Relaxed structures: HgZnSSe

Films of HgZnSSe with (010) faces were cut to different thicknesses. Each has the bulk's composition, and bare surfaces. Indices refer to the conventional cell of the ordered crystal (Pm). The in-plane lattice was held at the bulk's, and all atoms relaxed.

HgZnSSe (Pm), relaxed in PBEsol:
{"group": "Pm", "cell": {"a": 6.623, "b": 4.031, "c": 7.087, "beta": 90.03}, "sites": [["Hg", "1a", 0.9947, 0, 0.1486], ["Hg", "1b", 0.5101, 0.5, 0.3456], ["S", "1a", 0.6114, 0, 0.1464], ["S", "1b", 0.6334, 0.5, 0.6896], ["Se", "1a", 0.1395, 0, 0.8083], ["Se", "1b", 0.1129, 0.5, 0.3553], ["Zn", "1a", 0.5131, 0, 0.8315], ["Zn", "1b", 0.985, 0.5, 0.6748]]}

HgZnSSe (Pm), relaxed in r2SCAN:
{"group": "Pm", "cell": {"a": 6.664, "b": 4.055, "c": 7.16, "beta": 90.05}, "sites": [["Hg", "1a", 0.9954, 0, 0.1479], ["Hg", "1b", 0.5094, 0.5, 0.3462], ["S", "1a", 0.6105, 0, 0.1451], ["S", "1b", 0.6343, 0.5, 0.69], ["Se", "1a", 0.1396, 0, 0.8086], ["Se", "1b", 0.1116, 0.5, 0.3561], ["Zn", "1a", 0.5132, 0, 0.8317], ["Zn", "1b", 0.9859, 0.5, 0.6745]]}

The (010) surface of HgZnSSe (Pm), 6.0 Å film, relaxed in HSE06:
12
Lattice="7.1497 0 0 -0.0042 6.6913 0 0 0 17.0315" pbc="T T F"
S 1.196 4.105 6.349
Se 5.668 1.044 6.371
Hg 0.69 6.469 6.731
Zn 6.331 3.262 6.961
Zn 4.814 0.13 8.516
Se 2.432 0.797 8.516
Hg 2.441 3.478 8.516
S 4.951 4.367 8.516
Zn 6.331 3.262 10.07
Hg 0.69 6.469 10.301
Se 5.668 1.044 10.66
S 1.196 4.105 10.682

The (010) surface of HgZnSSe (Pm), 6.0 Å film, relaxed in PBEsol:
12
Lattice="7.0875 0.0001 0 -0.0041 6.6233 0 0 0 17.0315" pbc="T T F"
Se 5.601 1.046 6.388
S 1.183 4.051 6.353
Hg 0.674 6.403 6.779
Zn 6.286 3.228 7.014
Zn 4.806 0.123 8.516
Se 2.44 0.781 8.516
Hg 2.407 3.447 8.516
S 4.898 4.336 8.516
Zn 6.286 3.228 10.018
Hg 0.674 6.403 10.252
Se 5.601 1.046 10.644
S 1.183 4.051 10.678

The (010) surface of HgZnSSe (Pm), 6.0 Å film, relaxed in r2SCAN:
12
Lattice="7.1584 -0.0003 0 -0.0045 6.6649 0 0 0 17.0315" pbc="T T F"
S 1.193 4.071 6.343
Se 5.662 1.061 6.386
Hg 0.667 6.437 6.746
Zn 6.353 3.253 6.993
Zn 4.828 0.137 8.516
Se 2.452 0.774 8.516
Hg 2.453 3.458 8.516
S 4.974 4.368 8.516
Zn 6.353 3.253 10.038
Hg 0.667 6.437 10.286
Se 5.662 1.061 10.645
S 1.193 4.071 10.688

The (010) surface of HgZnSSe (Pm), 10.1 Å film, relaxed in HSE06:
20
Lattice="7.1497 0 0 -0.0042 6.6913 0 0 0 21.063" pbc="T T F"
S 1.147 4.046 6.326
Se 5.67 1.025 6.367
Hg 0.643 6.396 6.693
Zn 6.33 3.206 7.085
Se 2.467 0.776 8.356
Hg 2.465 3.443 8.424
Zn 4.814 0.042 8.46
S 4.921 4.331 8.563
Hg 1.165 0.065 10.531
Se 5.813 0.997 10.531
Zn 5.986 3.517 10.531
S 1.117 4.153 10.531
S 4.921 4.331 12.5
Zn 4.814 0.042 12.603
Hg 2.465 3.443 12.639
Se 2.467 0.776 12.707
Zn 6.33 3.206 13.978
Hg 0.643 6.396 14.37
Se 5.67 1.025 14.696
S 1.147 4.046 14.737

The (010) surface of HgZnSSe (Pm), 10.1 Å film, relaxed in PBEsol:
20
Lattice="7.0875 0.0001 0 -0.0041 6.6233 0 0 0 21.063" pbc="T T F"
Se 5.598 1.034 6.416
S 1.143 3.988 6.361
Hg 0.606 6.315 6.751
Zn 6.295 3.174 7.163
Se 2.459 0.757 8.368
Zn 4.785 0.04 8.49
Hg 2.451 3.405 8.46
S 4.883 4.298 8.595
Hg 1.149 0.076 10.531
Se 5.751 1.002 10.531
Zn 5.937 3.486 10.531
S 1.099 4.114 10.531
S 4.883 4.298 12.468
Zn 4.785 0.04 12.573
Hg 2.451 3.405 12.602
Se 2.459 0.757 12.695
Zn 6.295 3.174 13.9
Hg 0.606 6.315 14.312
Se 5.598 1.034 14.647
S 1.143 3.988 14.702

The (010) surface of HgZnSSe (Pm), 10.1 Å film, relaxed in r2SCAN:
20
Lattice="7.1584 -0.0003 0 -0.0045 6.6649 0 0 0 21.063" pbc="T T F"
S 1.157 4.005 6.338
Se 5.658 1.051 6.403
Hg 0.586 6.337 6.694
Zn 6.365 3.198 7.135
Se 2.475 0.75 8.343
Zn 4.814 0.054 8.482
Hg 2.495 3.417 8.453
S 4.951 4.333 8.577
Hg 1.166 0.091 10.531
Se 5.806 1.012 10.531
Zn 6 3.512 10.531
S 1.106 4.135 10.531
S 4.951 4.333 12.486
Zn 4.814 0.054 12.581
Hg 2.495 3.417 12.61
Se 2.475 0.75 12.72
Zn 6.365 3.198 13.928
Hg 0.586 6.337 14.369
Se 5.658 1.051 14.66
S 1.157 4.005 14.725

The (010) surface of HgZnSSe (Pm), 14.1 Å film, relaxed in HSE06:
28
Lattice="7.1497 0 0 -0.0042 6.6913 0 0 0 25.0945" pbc="T T F"
S 1.129 4.021 6.301
Se 5.66 1.016 6.352
Hg 0.625 6.372 6.642
Zn 6.322 3.188 7.102
Se 2.467 0.757 8.287
Zn 4.806 0.016 8.438
Hg 2.485 3.418 8.371
S 4.92 4.308 8.591
Hg 1.135 0.03 10.441
Se 5.814 0.977 10.505
S 1.098 4.138 10.475
Zn 5.981 3.488 10.593
Se 2.517 0.796 12.547
Hg 2.437 3.453 12.547
S 4.91 4.303 12.547
Zn 4.829 6.669 12.547
Zn 5.981 3.488 14.501
Se 5.814 0.977 14.59
S 1.098 4.138 14.619
Hg 1.135 0.03 14.654
S 4.92 4.308 16.503
Zn 4.806 0.016 16.656
Hg 2.485 3.418 16.723
Se 2.467 0.757 16.807
Zn 6.322 3.188 17.993
Hg 0.625 6.372 18.453
Se 5.66 1.016 18.743
S 1.129 4.021 18.793

The (010) surface of HgZnSSe (Pm), 14.1 Å film, relaxed in PBEsol:
28
Lattice="7.0875 0.0001 0 -0.0041 6.6233 0 0 0 25.0945" pbc="T T F"
Se 5.584 1.03 6.43
S 1.129 3.959 6.364
Hg 0.571 6.28 6.708
Zn 6.289 3.159 7.208
Se 2.458 0.737 8.302
Hg 2.469 3.378 8.45
Zn 4.774 0.016 8.5
S 4.883 4.277 8.653
Hg 1.119 0.04 10.438
Se 5.751 0.981 10.536
S 1.084 4.097 10.508
Zn 5.935 3.457 10.615
Se 2.497 0.776 12.547
Hg 2.45 3.417 12.547
S 4.887 4.266 12.547
Zn 4.786 6.599 12.547
Zn 5.935 3.457 14.48
Se 5.751 0.981 14.559
S 1.084 4.097 14.586
Hg 1.119 0.04 14.657
S 4.883 4.277 16.441
Zn 4.774 0.016 16.594
Hg 2.469 3.378 16.645
Se 2.458 0.737 16.792
Zn 6.289 3.159 17.886
Hg 0.571 6.28 18.386
Se 5.584 1.03 18.664
S 1.129 3.959 18.73

The (010) surface of HgZnSSe (Pm), 14.1 Å film, relaxed in r2SCAN:
28
Lattice="7.1584 -0.0003 0 -0.0045 6.6649 0 0 0 25.0945" pbc="T T F"
S 1.142 3.977 6.328
Se 5.647 1.045 6.405
Hg 0.553 6.303 6.643
Zn 6.36 3.183 7.169
Se 2.475 0.73 8.269
Hg 2.517 3.388 8.423
Zn 4.804 0.029 8.479
S 4.951 4.311 8.621
Hg 1.127 0.048 10.423
Se 5.807 0.99 10.524
S 1.088 4.117 10.49
Zn 5.996 3.482 10.607
Se 2.527 0.775 12.547
Hg 2.469 3.438 12.547
S 4.939 4.3 12.547
Zn 4.832 6.648 12.547
Zn 5.996 3.482 14.488
Se 5.807 0.99 14.571
S 1.088 4.117 14.605
Hg 1.127 0.048 14.671
S 4.951 4.311 16.473
Zn 4.804 0.029 16.615
Hg 2.517 3.388 16.672
Se 2.475 0.73 16.825
Zn 6.36 3.183 17.926
Hg 0.553 6.303 18.452
Se 5.647 1.045 18.689
S 1.142 3.977 18.766

The (010) surface of HgZnSSe (Pm), 18.1 Å film, relaxed in HSE06:
36
Lattice="7.1497 0 0 -0.0042 6.6913 0 0 0 29.1259" pbc="T T F"
Se 5.655 1.009 6.336
S 1.122 4.004 6.278
Hg 0.613 6.354 6.6
Zn 6.319 3.178 7.097
Se 2.469 0.745 8.233
Hg 2.485 3.405 8.348
Zn 4.804 0.003 8.422
S 4.917 4.296 8.589
Hg 1.132 0.027 10.38
S 1.091 4.132 10.445
Se 5.809 0.966 10.488
Zn 5.976 3.478 10.599
Se 2.519 0.788 12.485
Hg 2.45 3.441 12.498
Zn 4.824 6.649 12.525
S 4.914 4.286 12.566
Hg 1.101 0.006 14.563
Se 5.811 0.967 14.563
Zn 5.97 3.473 14.563
S 1.081 4.133 14.563
Se 2.519 0.788 16.641
Hg 2.45 3.441 16.628
S 4.914 4.286 16.559
Zn 4.824 6.649 16.601
Zn 5.976 3.478 18.527
Se 5.809 0.966 18.638
Hg 1.132 0.027 18.746
S 1.091 4.132 18.681
S 4.917 4.296 20.537
Zn 4.804 0.003 20.704
Hg 2.485 3.405 20.778
Se 2.469 0.745 20.893
Zn 6.319 3.178 22.029
Hg 0.613 6.354 22.526
Se 5.655 1.009 22.79
S 1.122 4.004 22.848

The (010) surface of HgZnSSe (Pm), 18.1 Å film, relaxed in PBEsol:
36
Lattice="7.0875 0.0001 0 -0.0041 6.6233 0 0 0 29.1259" pbc="T T F"
Se 5.575 1.024 6.438
S 1.116 3.944 6.37
Hg 0.558 6.266 6.697
Zn 6.28 3.15 7.229
Se 2.457 0.727 8.269
Zn 4.77 0.004 8.507
Hg 2.462 3.367 8.452
S 4.876 4.265 8.68
Hg 1.115 0.032 10.396
Se 5.75 0.969 10.542
S 1.075 4.089 10.508
Zn 5.927 3.446 10.648
Se 2.507 0.768 12.497
Hg 2.459 3.406 12.53
S 4.892 4.247 12.596
Zn 4.788 6.578 12.552
Hg 1.088 0.006 14.563
Se 5.75 0.968 14.563
Zn 5.927 3.439 14.563
S 1.071 4.083 14.563
S 4.892 4.247 16.53
Se 2.507 0.768 16.629
Hg 2.459 3.406 16.596
Zn 4.788 6.578 16.574
Zn 5.927 3.446 18.478
Se 5.75 0.969 18.584
S 1.075 4.089 18.618
Hg 1.115 0.032 18.73
S 4.876 4.265 20.446
Zn 4.77 0.004 20.619
Hg 2.462 3.367 20.674
Se 2.457 0.727 20.857
Zn 6.28 3.15 21.897
Hg 0.558 6.266 22.429
Se 5.575 1.024 22.688
S 1.116 3.944 22.756

The (010) surface of HgZnSSe (Pm), 18.1 Å film, relaxed in r2SCAN:
36
Lattice="7.1584 -0.0003 0 -0.0045 6.6649 0 0 0 29.1259" pbc="T T F"
S 1.135 3.961 6.325
Se 5.635 1.043 6.404
Hg 0.523 6.279 6.61
Zn 6.357 3.174 7.181
Se 2.471 0.719 8.219
Hg 2.517 3.373 8.421
Zn 4.794 0.02 8.479
S 4.947 4.301 8.636
Hg 1.125 0.041 10.366
Se 5.807 0.978 10.519
S 1.08 4.11 10.478
Zn 5.991 3.471 10.629
Se 2.536 0.766 12.486
Hg 2.485 3.425 12.514
Zn 4.832 6.627 12.54
S 4.945 4.282 12.583
Hg 1.089 0.009 14.563
Se 5.807 0.977 14.563
Zn 5.987 3.463 14.563
S 1.072 4.103 14.563
S 4.945 4.282 16.543
Se 2.536 0.766 16.64
Hg 2.485 3.425 16.612
Zn 4.832 6.627 16.586
Zn 5.991 3.471 18.497
Se 5.807 0.978 18.607
S 1.08 4.11 18.648
Hg 1.125 0.041 18.76
S 4.947 4.301 20.49
Zn 4.794 0.02 20.647
Hg 2.517 3.373 20.705
Se 2.471 0.719 20.907
Zn 6.357 3.174 21.945
Hg 0.523 6.279 22.516
Se 5.635 1.043 22.722
S 1.135 3.961 22.801
